Relaxed structures: Be3ZnS2Se2

In Be3ZnS2Se2, every Zn atom was replaced by Mg or Cd. Each began in the structure of Be3ZnS2Se2, and the atoms and the lattice relaxed within its symmetry.

Be3MgS2Se2 (R3m), relaxed in r2SCAN:
{"group": "R3m", "cell": {"a": 3.661, "c": 36.746}, "sites": [["Be", "3a", 0, 0, 0.2417], ["Be", "3a", 0, 0, 0.5006], ["Be", "3a", 0, 0, 0.7592], ["Mg", "3a", 0, 0, 0.0016], ["S", "3a", 0, 0, 0.5576], ["S", "3a", 0, 0, 0.816], ["Se", "3a", 0, 0, 0.0714], ["Se", "3a", 0, 0, 0.3019]]}

Be3CdS2Se2 (R3m), relaxed in r2SCAN:
{"group": "R3m", "cell": {"a": 3.679, "c": 37.35}, "sites": [["Be", "3a", 0, 0, 0.2397], ["Be", "3a", 0, 0, 0.4995], ["Be", "3a", 0, 0, 0.7597], ["Cd", "3a", 0, 0, 0.9961], ["S", "3a", 0, 0, 0.1839], ["S", "3a", 0, 0, 0.4436], ["Se", "3a", 0, 0, 0.7008], ["Se", "3a", 0, 0, 0.9267]]}

Be3CdS2Se2 (R3m), held on the lattice of Be3ZnS2Se2, relaxed in r2SCAN:
{"group": "R3m", "cell": {"a": 3.636, "c": 35.887}, "sites": [["Be", "3a", 0, 0, 0.24], ["Be", "3a", 0, 0, 0.5], ["Be", "3a", 0, 0, 0.7605], ["Cd", "3a", 0, 0, 0.9959], ["S", "3a", 0, 0, 0.1834], ["S", "3a", 0, 0, 0.4433], ["Se", "3a", 0, 0, 0.701], ["Se", "3a", 0, 0, 0.926]]}
